Crystal record: CrPdOSe (Pm)

The starting structure is that of PdCrO2 (R-3m), with 1/2 of the O replaced by Se in one ordered arrangement.

How was it computed?
The geometry is from LDA (Quantum ESPRESSO, 40 Ry cutoff) under symmetry constraints. Values from the machine-learned potential SevenNet-0 follow a separate relaxation.

Computing times, on virtual CPUs of a shared server
Method | k-points | One run
LDA (Quantum ESPRESSO) | 12×8×6 | 3.8 min on 16 CPUs
SevenNet-0 | n/a | under 1 s on 1 CPU
One run is the wall time to compute the 8-atom cell from scratch, at fixed geometry with those k-points, plus any analysis of its bands, orbitals and charges, which differs between methods.

To within 0.02 Å, the relaxed crystal has the higher symmetry Cm. In a test of crystals so near a higher symmetry, about one in twenty had stopped over 1 meV per atom short of its minimum. The density of states is a broadened average over interpolated bands, and can be 20% or more from the value at the Fermi level itself. Bulk CrPdOSe was computed with one antiparallel order, which can lower its symmetry. At its relaxed geometry under LDA, the parallel order ends about 115 meV per magnetic atom higher, and no other order was tried.

What does the calculation predict?
Property | LDA | SevenNet-0
Formation energy (eV/atom) | −0.744 | n/a
Volume per atom (Å³) | 13.52 | 15.66
Density of states within 0.4 eV of E_F (states/eV per atom) | 0.65 | n/a

It has no band gap in LDA, and the states at the Fermi level are mainly Cr d and Pd d.

What is known of its stability?
At 0 K, SevenNet-0 finds almost no stiffness against one strain.

Where are the atoms?
The crystal is monoclinic (Pm). Its primitive cell in extended XYZ format, in Å:
8
Lattice="0 -3.0408 0 1.1934 0 4.9854 -7.1358 0 -0.0007" pbc="T T T"
O -2.189 0 0.519
O -1.593 -1.52 3.012
Cr -2.042 -1.52 4.918
Cr -2.639 0 2.425
Se -4.476 -1.52 1.995
Se -3.879 0 4.488
Pd -0.206 0 0.045
Pd 0.39 -1.52 2.537